Relaxed structures: Ti2Ga

In Ti2Ga, every Ga atom was replaced by Ag or Sn. Each began in the structure of Ti2Ga, and the atoms and the lattice relaxed within its symmetry.

Ti2Ag (P63/mmc), spin-polarized, relaxed in PBE (VASP):
{"group": "P6_3/mmc", "cell": {"a": 4.627, "c": 5.695}, "sites": [["Ag", "2c", "1/3", "2/3", 0.25], ["Ti", "2a", 0, 0, 0], ["Ti", "2d", "1/3", "2/3", 0.75]]}

Ti2Ag (P63/mmc), spin-polarized, relaxed in LDA (GPAW) (doubtful):
{"group": "P6_3/mmc", "cell": {"a": 4.549, "c": 5.382}, "sites": [["Ag", "2c", "1/3", "2/3", 0.25], ["Ti", "2a", 0, 0, 0], ["Ti", "2d", "1/3", "2/3", 0.75]]}

Ti2Ag (P63/mmc), spin-polarized, relaxed in r2SCAN (VASP) (doubtful):
{"group": "P6_3/mmc", "cell": {"a": 4.628, "c": 5.669}, "sites": [["Ag", "2c", "1/3", "2/3", 0.25], ["Ti", "2a", 0, 0, 0], ["Ti", "2d", "1/3", "2/3", 0.75]]}

Ti2Sn (P63/mmc), relaxed in PBE (VASP):
{"group": "P6_3/mmc", "cell": {"a": 4.752, "c": 5.641}, "sites": [["Sn", "2c", "1/3", "2/3", 0.25], ["Ti", "2a", 0, 0, 0], ["Ti", "2d", "1/3", "2/3", 0.75]]}

Ti2Ag (P63/mmc), held on the lattice of Ti2Ga, spin-polarized, relaxed in PBE (VASP):
{"group": "P6_3/mmc", "cell": {"a": 4.527, "c": 5.47}, "sites": [["Ag", "2c", "1/3", "2/3", 0.25], ["Ti", "2a", 0, 0, 0], ["Ti", "2d", "1/3", "2/3", 0.75]]}
